Relaxed structures: Ga2TeSe

Hydrostatic pressure was applied to Ga2TeSe. The atoms and the lattice relaxed at each pressure.

Ga2TeSe (R3m), at 1 GPa, relaxed in PBE+D3(BJ) (VASP):
{"group": "R3m", "cell": {"a": 3.912, "c": 23.832}, "sites": [["Ga", "3a", 0, 0, 0.0531], ["Ga", "3a", 0, 0, 0.9512], ["Se", "3a", 0, 0, 0.4332], ["Te", "3a", 0, 0, 0.2284]]}

Ga2TeSe (R3m), at 2 GPa, relaxed in PBE+D3(BJ) (VASP):
{"group": "R3m", "cell": {"a": 3.887, "c": 23.519}, "sites": [["Ga", "3a", 0, 0, 0.0536], ["Ga", "3a", 0, 0, 0.9508], ["Se", "3a", 0, 0, 0.4344], ["Te", "3a", 0, 0, 0.2271]]}

Ga2TeSe (R3m), at 3 GPa, relaxed in PBE+D3(BJ) (VASP):
{"group": "R3m", "cell": {"a": 3.865, "c": 23.277}, "sites": [["Ga", "3a", 0, 0, 0.0494], ["Ga", "3a", 0, 0, 0.9461], ["Se", "3a", 0, 0, 0.5646], ["Te", "3a", 0, 0, 0.7738]]}
